Relaxed structures: ScTe

In ScTe, one Sc atom in 16 was replaced by Nb, Cd or Pb. All runs used one cell of 32 atoms, in which the atoms and the lattice relaxed.

Nb substituting for Sc in ScTe (P63/mmc), 1 in 16, relaxed in r2SCAN:
32
Lattice="8.2068 0.0072 0.0421 -4.0971 7.1101 -0.0433 0.0683 -0.0418 13.8208" pbc="T T T"
Te -2.014 3.536 0.143
Sc 2.009 1.22 1.638
Sc 6.171 1.057 1.705
Sc 0.133 4.792 1.661
Sc 4.003 4.801 1.683
Te -0.006 2.375 3.431
Te 4.085 2.373 3.407
Te -2.055 5.947 3.358
Te 2.064 5.926 3.568
Sc 6.08 1.383 5.241
Sc -0.208 4.713 5.198
Sc 2.097 1.155 5.315
Sc 4.351 4.614 5.273
Te 2.012 3.623 6.748
Te 8.128 0.015 6.809
Te 0.066 7.078 6.892
Te -1.954 3.498 7.227
Sc -2.164 6.223 8.538
Nb 0.506 2.092 8.606
Sc 3.779 2.329 8.579
Sc 2.169 5.848 8.555
Te 0.074 4.647 10.216
Te 6.272 1.171 10.253
Te 4.156 4.715 10.359
Te 2.193 1.104 10.608
Sc -0.03 2.384 12.065
Sc 4.373 2.376 12.146
Sc -1.922 5.692 12.104
Sc 2.064 5.928 12.104
Te 2.142 3.502 13.719
Te -4.006 7.059 13.685
Te 4.139 -0.021 13.812

Nb substituting for Sc in ScTe (P63/mmc), 1 in 16, relaxed in PBEsol:
32
Lattice="8.0902 -0.03 0.0368 -4.0711 6.9899 -0.037 0.0594 -0.0346 13.6614" pbc="T T T"
Te 3.993 0.014 0.067
Te -2.03 3.493 0.192
Sc 1.899 1.229 1.616
Sc 0.165 4.65 1.633
Sc 6.149 0.984 1.67
Sc 3.858 4.728 1.653
Te 4.02 2.313 3.325
Te -2.054 5.833 3.281
Te -0.018 2.33 3.449
Te 2.007 5.802 3.583
Sc 2.143 1.077 5.236
Sc 5.919 1.356 5.211
Sc -0.281 4.667 5.175
Sc 4.315 4.476 5.255
Te 1.949 3.536 6.614
Te 8.007 -0.002 6.666
Te 0.051 6.93 6.905
Te -1.911 3.422 7.218
Sc 2.186 5.684 8.442
Sc -2.208 6.083 8.427
Nb 0.438 2.078 8.485
Sc 3.723 2.322 8.462
Te 6.168 1.132 10.082
Te 0.037 4.563 10.052
Te 4.07 4.609 10.296
Te 2.124 1.095 10.465
Sc 4.334 2.255 12.004
Sc -0.101 2.375 11.952
Sc -1.854 5.592 11.968
Sc 1.931 5.848 11.966
Te 2.106 3.423 13.489
Te -3.974 6.935 13.46

Nb substituting for Sc in ScTe (P63/mmc), 1 in 16, relaxed in HSE06:
32
Lattice="8.1578 -0.0262 0.0561 -4.1016 7.0529 -0.0554 0.0916 -0.0516 13.8083" pbc="T T T"
Te -2.029 3.512 0.216
Sc 1.942 1.215 1.63
Sc 6.178 0.971 1.709
Sc 0.17 4.733 1.653
Sc 3.898 4.781 1.694
Te -2.067 5.893 3.307
Te -0.009 2.348 3.436
Te 4.05 2.33 3.358
Te 2.022 5.858 3.627
Sc -0.322 4.653 5.202
Sc 2.146 1.106 5.321
Sc 5.994 1.44 5.257
Sc 4.392 4.487 5.296
Te 8.067 -0.008 6.743
Te 1.964 3.583 6.697
Te 0.079 6.982 6.912
Te -1.928 3.456 7.32
Sc 2.209 5.76 8.532
Sc -2.205 6.209 8.504
Nb 0.533 2.028 8.606
Sc 3.711 2.292 8.561
Te 6.265 1.12 10.231
Te 0.091 4.583 10.172
Te 4.131 4.642 10.37
Te 2.198 1.074 10.647
Sc 4.428 2.327 12.128
Sc -0.064 2.384 12.066
Sc -1.871 5.568 12.073
Sc 2.018 5.86 12.099
Te -3.968 6.985 13.598
Te 2.156 3.433 13.662
Te 4.118 -0.034 13.824

Cd substituting for Sc in ScTe (P63/mmc), 1 in 16, relaxed in r2SCAN:
{"group": "P3m1", "cell": {"a": 8.341, "c": 13.698}, "sites": [["Cd", "1a", 0, 0, 0.6394], ["Sc", "1a", 0, 0, 0.8682], ["Sc", "1c", "2/3", "1/3", 0.1188], ["Sc", "1c", "2/3", "1/3", 0.3763], ["Sc", "3d", 0.0015, 0.5008, 0.6176], ["Sc", "3d", 0.005, 0.5025, 0.8821], ["Sc", "3d", 0.1655, 0.331, 0.1201], ["Sc", "3d", 0.1713, 0.3426, 0.3774], ["Te", "1a", 0, 0, 0.2509], ["Te", "1b", "1/3", "2/3", 0.0047], ["Te", "1b", "1/3", "2/3", 0.4998], ["Te", "1c", "2/3", "1/3", 0.7501], ["Te", "3d", 0.1764, 0.3527, 0.7533], ["Te", "3d", 0.3279, 0.1639, 0.4999], ["Te", "3d", 0.3295, 0.1648, 0.9984], ["Te", "3d", 0.501, 0.002, 0.2485]]}

Cd substituting for Sc in ScTe (P63/mmc), 1 in 16, relaxed in PBEsol:
{"group": "P3m1", "cell": {"a": 8.178, "c": 13.626}, "sites": [["Cd", "1a", 0, 0, 0.6426], ["Sc", "1a", 0, 0, 0.8748], ["Sc", "1c", "2/3", "1/3", 0.1167], ["Sc", "1c", "2/3", "1/3", 0.3801], ["Sc", "3d", 0.0088, 0.5044, 0.8827], ["Sc", "3d", 0.1616, 0.3232, 0.1187], ["Sc", "3d", 0.1758, 0.3516, 0.3777], ["Sc", "3d", 0.5058, 0.0115, 0.6156], ["Te", "1a", 0, 0, 0.2536], ["Te", "1b", "1/3", "2/3", 0.0081], ["Te", "1b", "1/3", "2/3", 0.5066], ["Te", "1c", "2/3", "1/3", 0.7527], ["Te", "3d", 0.1759, 0.3518, 0.7514], ["Te", "3d", 0.3202, 0.1601, 0.4977], ["Te", "3d", 0.3323, 0.1661, 0.9972], ["Te", "3d", 0.5016, 0.0033, 0.2472]]}

Cd substituting for Sc in ScTe (P63/mmc), 1 in 16, relaxed in HSE06:
{"group": "P3m1", "cell": {"a": 8.286, "c": 13.666}, "sites": [["Cd", "1a", 0, 0, 0.6372], ["Sc", "1a", 0, 0, 0.8698], ["Sc", "1c", "2/3", "1/3", 0.1198], ["Sc", "1c", "2/3", "1/3", 0.3752], ["Sc", "3d", 0.0212, 0.5106, 0.8827], ["Sc", "3d", 0.1583, 0.3166, 0.1195], ["Sc", "3d", 0.181, 0.3619, 0.3789], ["Sc", "3d", 0.506, 0.0119, 0.617], ["Te", "1a", 0, 0, 0.2571], ["Te", "1b", "1/3", "2/3", 0.0148], ["Te", "1b", "1/3", "2/3", 0.5119], ["Te", "1c", "2/3", "1/3", 0.7553], ["Te", "3d", 0.1756, 0.3513, 0.751], ["Te", "3d", 0.3253, 0.1627, 0.496], ["Te", "3d", 0.3338, 0.1669, 0.9949], ["Te", "3d", 0.5006, 0.0011, 0.2463]]}

Pb substituting for Sc in ScTe (P63/mmc), 1 in 16, relaxed in r2SCAN:
{"group": "P3m1", "cell": {"a": 8.31, "c": 13.933}, "sites": [["Pb", "1a", 0, 0, 0.6365], ["Sc", "1a", 0, 0, 0.8851], ["Sc", "1c", "2/3", "1/3", 0.1183], ["Sc", "1c", "2/3", "1/3", 0.3691], ["Sc", "3d", 0.001, 0.5005, 0.8853], ["Sc", "3d", 0.1625, 0.325, 0.1192], ["Sc", "3d", 0.1767, 0.3534, 0.3769], ["Sc", "3d", 0.5052, 0.0104, 0.6168], ["Te", "1a", 0, 0, 0.2522], ["Te", "1b", "1/3", "2/3", 0.0062], ["Te", "1b", "1/3", "2/3", 0.5074], ["Te", "1c", "2/3", "1/3", 0.7518], ["Te", "3d", 0.0016, 0.5008, 0.2456], ["Te", "3d", 0.1757, 0.3514, 0.7572], ["Te", "3d", 0.3339, 0.167, 0.0007], ["Te", "3d", 0.338, 0.169, 0.4895]]}

Pb substituting for Sc in ScTe (P63/mmc), 1 in 16, relaxed in PBEsol:
{"group": "P3m1", "cell": {"a": 8.166, "c": 13.826}, "sites": [["Pb", "1a", 0, 0, 0.6371], ["Sc", "1a", 0, 0, 0.8841], ["Sc", "1c", "2/3", "1/3", 0.1171], ["Sc", "1c", "2/3", "1/3", 0.371], ["Sc", "3d", 0.0035, 0.5018, 0.8863], ["Sc", "3d", 0.1613, 0.3226, 0.1189], ["Sc", "3d", 0.1779, 0.3558, 0.377], ["Sc", "3d", 0.5081, 0.0163, 0.6159], ["Te", "1a", 0, 0, 0.2537], ["Te", "1b", "1/3", "2/3", 0.0082], ["Te", "1b", "1/3", "2/3", 0.51], ["Te", "1c", "2/3", "1/3", 0.754], ["Te", "3d", 0.0005, 0.5003, 0.245], ["Te", "3d", 0.1771, 0.3541, 0.7565], ["Te", "3d", 0.3337, 0.1669, 0.0001], ["Te", "3d", 0.3342, 0.1671, 0.4887]]}

Pb substituting for Sc in ScTe (P63/mmc), 1 in 16, relaxed in HSE06:
{"group": "P3m1", "cell": {"a": 8.24, "c": 13.944}, "sites": [["Pb", "1a", 0, 0, 0.6331], ["Sc", "1a", 0, 0, 0.8864], ["Sc", "1c", "2/3", "1/3", 0.12], ["Sc", "1c", "2/3", "1/3", 0.367], ["Sc", "3d", 0.0163, 0.5081, 0.8857], ["Sc", "3d", 0.1558, 0.3117, 0.1191], ["Sc", "3d", 0.1842, 0.3685, 0.3779], ["Sc", "3d", 0.5115, 0.023, 0.6166], ["Te", "1a", 0, 0, 0.2575], ["Te", "1b", "1/3", "2/3", 0.0157], ["Te", "1b", "1/3", "2/3", 0.5175], ["Te", "1c", "2/3", "1/3", 0.7569], ["Te", "3d", 0.0027, 0.5014, 0.2435], ["Te", "3d", 0.1747, 0.3493, 0.7558], ["Te", "3d", 0.3366, 0.1683, 0.4855], ["Te", "3d", 0.3386, 0.1693, 0.9978]]}
